Relaxed structures: SnHfGe2

In SnHfGe2, one Hf atom in 7 was replaced by Al, Ga or In. All runs used one cell of 28 atoms, in which the atoms and the lattice relaxed.

Al substituting for Hf in SnHfGe2 (R3m), 1 in 7, relaxed in PBE:
{"group": "R3", "cell": {"a": 11.38, "c": 21.763}, "sites": [["Al", "3a", 0, 0, 0.3587], ["Ge", "3a", 0, 0, 0.2419], ["Ge", "3a", 0, 0, 0.7378], ["Ge", "9b", 0.0429, 0.8017, 0.9025], ["Ge", "9b", 0.0446, 0.8104, 0.3901], ["Ge", "9b", 0.1368, 0.4235, 0.7365], ["Ge", "9b", 0.1486, 0.4374, 0.2325], ["Hf", "9b", 0.0439, 0.8157, 0.0257], ["Hf", "9b", 0.1459, 0.4346, 0.3563], ["Sn", "3a", 0, 0, 0.8612], ["Sn", "9b", 0.0465, 0.808, 0.5131], ["Sn", "9b", 0.1426, 0.4305, 0.86]]}

Ga substituting for Hf in SnHfGe2 (R3m), 1 in 7, relaxed in PBE:
{"group": "R3", "cell": {"a": 11.372, "c": 21.765}, "sites": [["Ga", "3a", 0, 0, 0.6415], ["Ge", "3a", 0, 0, 0.2616], ["Ge", "3a", 0, 0, 0.7578], ["Ge", "9b", 0.0441, 0.2282, 0.4344], ["Ge", "9b", 0.0471, 0.244, 0.9296], ["Ge", "9b", 0.1344, 0.709, 0.7639], ["Ge", "9b", 0.1435, 0.7111, 0.2773], ["Hf", "9b", 0.0438, 0.2311, 0.3106], ["Hf", "9b", 0.1504, 0.7106, 0.6408], ["Sn", "3a", 0, 0, 0.1381], ["Sn", "9b", 0.0454, 0.2365, 0.8061], ["Sn", "9b", 0.141, 0.7131, 0.1542]]}

In substituting for Hf in SnHfGe2 (R3m), 1 in 7, relaxed in PBE:
{"group": "R3", "cell": {"a": 11.401, "c": 21.999}, "sites": [["Ge", "3a", 0, 0, 0.2369], ["Ge", "3a", 0, 0, 0.7379], ["Ge", "9b", 0.0464, 0.8051, 0.9025], ["Ge", "9b", 0.05, 0.7997, 0.3945], ["Ge", "9b", 0.1341, 0.4262, 0.7354], ["Ge", "9b", 0.1477, 0.4345, 0.2324], ["Hf", "9b", 0.0395, 0.8141, 0.0247], ["Hf", "9b", 0.1446, 0.438, 0.3555], ["In", "3a", 0, 0, 0.3598], ["Sn", "3a", 0, 0, 0.8604], ["Sn", "9b", 0.0482, 0.8079, 0.5159], ["Sn", "9b", 0.1421, 0.4297, 0.8575]]}
